Relaxed structures: Fe2CoPt3Ni2

In Fe2CoPt3Ni2, one Fe atom in 8 was replaced by Al, Mn or Ru. All runs used one cell of 32 atoms, in which the atoms and the lattice relaxed.

Fe2CoPt3Ni2 (Pmmm), spin-polarized, relaxed in r2SCAN:
{"group": "Pmmm", "cell": {"a": 3.618, "b": 3.801, "c": 7.514}, "sites": [["Co", "1d", 0.5, 0, 0.5], ["Fe", "2q", 0, 0, 0.2636], ["Ni", "1e", 0, 0.5, 0], ["Ni", "1g", 0, 0.5, 0.5], ["Pt", "1b", 0.5, 0, 0], ["Pt", "2t", 0.5, 0.5, 0.2583]]}

Fe2CoPt3Ni2 (Pmmm), spin-polarized, relaxed in PBEsol:
{"group": "Pmmm", "cell": {"a": 3.613, "b": 3.764, "c": 7.391}, "sites": [["Co", "1d", 0.5, 0, 0.5], ["Fe", "2q", 0, 0, 0.2642], ["Ni", "1e", 0, 0.5, 0], ["Ni", "1g", 0, 0.5, 0.5], ["Pt", "1b", 0.5, 0, 0], ["Pt", "2t", 0.5, 0.5, 0.2595]]}

Al substituting for Fe in Fe2CoPt3Ni2 (Pmmm), 1 in 8, spin-polarized, relaxed in r2SCAN:
{"group": "Fmm2", "cell": {"a": 7.6, "b": 14.44, "c": 15.08}, "sites": [["Al", "4a", 0, 0, 0.6261], ["Co", "8c", 0, 0.1253, 0.2502], ["Co", "8c", 0, 0.1266, 0.7515], ["Fe", "4a", 0, 0, 0.1321], ["Fe", "4a", 0, 0, 0.3676], ["Fe", "4a", 0, 0, 0.869], ["Fe", "8c", 0, 0.2493, 0.1318], ["Fe", "8c", 0, 0.2499, 0.8681], ["Ni", "8b", 0.25, 0.25, 0.0007], ["Ni", "8b", 0.25, 0.25, 0.25], ["Ni", "8d", 0.2467, 0, 0.9984], ["Ni", "8d", 0.2493, 0, 0.2513], ["Pt", "8c", 0, 0.1248, 0.4994], ["Pt", "8c", 0, 0.1259, 0.0002], ["Pt", "16e", 0.2492, 0.1245, 0.6294], ["Pt", "16e", 0.25, 0.1253, 0.8711]]}

Al substituting for Fe in Fe2CoPt3Ni2 (Pmmm), 1 in 8, spin-polarized, relaxed in PBEsol:
{"group": "Fmm2", "cell": {"a": 7.531, "b": 14.414, "c": 14.84}, "sites": [["Al", "4a", 0, 0, 0.6278], ["Co", "8c", 0, 0.1251, 0.2503], ["Co", "8c", 0, 0.1272, 0.752], ["Fe", "4a", 0, 0, 0.1325], ["Fe", "4a", 0, 0, 0.3678], ["Fe", "4a", 0, 0, 0.8683], ["Fe", "8c", 0, 0.2496, 0.1321], ["Fe", "8c", 0, 0.2497, 0.8674], ["Ni", "8b", 0.25, 0.25, 0.0005], ["Ni", "8b", 0.25, 0.25, 0.2501], ["Ni", "8d", 0.2461, 0, 0.9981], ["Ni", "8d", 0.2474, 0, 0.2515], ["Pt", "8c", 0, 0.125, 0.4995], ["Pt", "8c", 0, 0.1257, 0], ["Pt", "16e", 0.2498, 0.1254, 0.3703], ["Pt", "16e", 0.2499, 0.1249, 0.1299]]}

Mn substituting for Fe in Fe2CoPt3Ni2 (Pmmm), 1 in 8, spin-polarized, relaxed in r2SCAN:
{"group": "Fmm2", "cell": {"a": 7.607, "b": 14.508, "c": 15.028}, "sites": [["Co", "8c", 0, 0.1253, 0.2503], ["Co", "8c", 0, 0.1273, 0.7513], ["Fe", "4a", 0, 0, 0.1318], ["Fe", "4a", 0, 0, 0.3687], ["Fe", "4a", 0, 0, 0.8672], ["Fe", "8c", 0, 0.2494, 0.6318], ["Fe", "8c", 0, 0.2499, 0.8683], ["Mn", "4a", 0, 0, 0.63], ["Ni", "8b", 0.25, 0.25, 0.2505], ["Ni", "8b", 0.25, 0.25, 0.4998], ["Ni", "8d", 0.2473, 0, 0.2504], ["Ni", "8d", 0.2489, 0, 0.9995], ["Pt", "8c", 0, 0.1251, 0.9997], ["Pt", "8c", 0, 0.1261, 0.4995], ["Pt", "16e", 0.2484, 0.1261, 0.1292], ["Pt", "16e", 0.2499, 0.1249, 0.3709]]}

Mn substituting for Fe in Fe2CoPt3Ni2 (Pmmm), 1 in 8, spin-polarized, relaxed in PBEsol:
{"group": "Fmm2", "cell": {"a": 7.522, "b": 14.486, "c": 14.788}, "sites": [["Co", "8c", 0, 0.125, 0.2502], ["Co", "8c", 0, 0.1271, 0.7513], ["Fe", "4a", 0, 0, 0.1321], ["Fe", "4a", 0, 0, 0.3685], ["Fe", "4a", 0, 0, 0.867], ["Fe", "8c", 0, 0.2497, 0.6321], ["Fe", "8c", 0, 0.2497, 0.8676], ["Mn", "4a", 0, 0, 0.6304], ["Ni", "8b", 0.25, 0.25, 0.2503], ["Ni", "8b", 0.25, 0.25, 0.4999], ["Ni", "8d", 0.2478, 0, 0.2504], ["Ni", "8d", 0.2491, 0, 0.9996], ["Pt", "8c", 0, 0.125, 0.9999], ["Pt", "8c", 0, 0.1257, 0.4997], ["Pt", "16e", 0.2492, 0.1257, 0.1298], ["Pt", "16e", 0.2498, 0.125, 0.3702]]}

Ru substituting for Fe in Fe2CoPt3Ni2 (Pmmm), 1 in 8, spin-polarized, relaxed in r2SCAN:
{"group": "Fmm2", "cell": {"a": 7.62, "b": 14.576, "c": 14.982}, "sites": [["Co", "8c", 0, 0.1251, 0.2504], ["Co", "8c", 0, 0.126, 0.7501], ["Fe", "4a", 0, 0, 0.1313], ["Fe", "4a", 0, 0, 0.368], ["Fe", "4a", 0, 0, 0.868], ["Fe", "8c", 0, 0.2495, 0.632], ["Fe", "8c", 0, 0.2499, 0.3684], ["Ni", "8b", 0.25, 0.25, 0.2507], ["Ni", "8b", 0.25, 0.25, 0.499], ["Ni", "8d", 0.2485, 0, 0.5007], ["Ni", "8d", 0.2494, 0, 0.2492], ["Pt", "8c", 0, 0.1246, 0.9997], ["Pt", "8c", 0, 0.1264, 0.4995], ["Pt", "16e", 0.2469, 0.1268, 0.1292], ["Pt", "16e", 0.2498, 0.1247, 0.8708], ["Ru", "4a", 0, 0, 0.6334]]}

Ru substituting for Fe in Fe2CoPt3Ni2 (Pmmm), 1 in 8, spin-polarized, relaxed in PBEsol:
{"group": "Fmm2", "cell": {"a": 7.539, "b": 14.523, "c": 14.778}, "sites": [["Co", "8c", 0, 0.1253, 0.7496], ["Co", "8c", 0, 0.1254, 0.2501], ["Fe", "4a", 0, 0, 0.1319], ["Fe", "4a", 0, 0, 0.6325], ["Fe", "4a", 0, 0, 0.8683], ["Fe", "8c", 0, 0.2498, 0.6318], ["Fe", "8c", 0, 0.2498, 0.3678], ["Ni", "8b", 0.25, 0.25, 0.0008], ["Ni", "8b", 0.25, 0.25, 0.2495], ["Ni", "8d", 0.2487, 0, 0.4992], ["Ni", "8d", 0.2495, 0, 0.7504], ["Pt", "8c", 0, 0.1249, 0.0002], ["Pt", "8c", 0, 0.1263, 0.5006], ["Pt", "16e", 0.2475, 0.1263, 0.8701], ["Pt", "16e", 0.2497, 0.1249, 0.1298], ["Ru", "4a", 0, 0, 0.3677]]}
